Relaxed structures: Hf3ZrN4

In Hf3ZrN4, every Zr atom was replaced by Ti or V. Each began in the structure of Hf3ZrN4, and the atoms and the lattice relaxed within its symmetry.

Hf3ZrN4 (P4/mmm), relaxed in LDA (GPAW):
{"group": "P4/mmm", "cell": {"a": 3.167, "c": 8.953}, "sites": [["Hf", "1d", 0.5, 0.5, 0.5], ["Hf", "2g", 0, 0, 0.2489], ["N", "1a", 0, 0, 0], ["N", "1b", 0, 0, 0.5], ["N", "2h", 0.5, 0.5, 0.2522], ["Zr", "1c", 0.5, 0.5, 0]]}

Hf3TiN4 (P4/mmm), relaxed in PBEsol (Quantum ESPRESSO):
{"group": "P4/mmm", "cell": {"a": 3.144, "c": 8.864}, "sites": [["Hf", "1d", 0.5, 0.5, 0.5], ["Hf", "2g", 0, 0, 0.2408], ["N", "1a", 0, 0, 0], ["N", "1b", 0, 0, 0.5], ["N", "2h", 0.5, 0.5, 0.2455], ["Ti", "1c", 0.5, 0.5, 0]]}

Hf3TiN4 (P4/mmm), relaxed in LDA (GPAW):
{"group": "P4/mmm", "cell": {"a": 3.122, "c": 8.807}, "sites": [["Hf", "1d", 0.5, 0.5, 0.5], ["Hf", "2g", 0, 0, 0.2412], ["N", "1a", 0, 0, 0], ["N", "1b", 0, 0, 0.5], ["N", "2h", 0.5, 0.5, 0.2453], ["Ti", "1c", 0.5, 0.5, 0]]}

Hf3VN4 (P4/mmm), spin-polarized, unstable to distortion according to a learned potential, relaxed in LDA (GPAW) (doubtful):
{"group": "P4/mmm", "cell": {"a": 3.106, "c": 8.782}, "sites": [["Hf", "1d", 0.5, 0.5, 0.5], ["Hf", "2g", 0, 0, 0.2371], ["N", "1a", 0, 0, 0], ["N", "1b", 0, 0, 0.5], ["N", "2h", 0.5, 0.5, 0.2446], ["V", "1c", 0.5, 0.5, 0]]}

Hf3TiN4 (P4/mmm), held on the lattice of Hf3ZrN4, relaxed in PBEsol (Quantum ESPRESSO):
{"group": "P4/mmm", "cell": {"a": 3.191, "c": 9.017}, "sites": [["Hf", "1d", 0.5, 0.5, 0.5], ["Hf", "2g", 0, 0, 0.2393], ["N", "1a", 0, 0, 0], ["N", "1b", 0, 0, 0.5], ["N", "2h", 0.5, 0.5, 0.2461], ["Ti", "1c", 0.5, 0.5, 0]]}

Hf3TiN4 (P4/mmm), held on the lattice of Hf3ZrN4, relaxed in LDA (GPAW):
{"group": "P4/mmm", "cell": {"a": 3.167, "c": 8.953}, "sites": [["Hf", "1d", 0.5, 0.5, 0.5], ["Hf", "2g", 0, 0, 0.2399], ["N", "1a", 0, 0, 0], ["N", "1b", 0, 0, 0.5], ["N", "2h", 0.5, 0.5, 0.2459], ["Ti", "1c", 0.5, 0.5, 0]]}
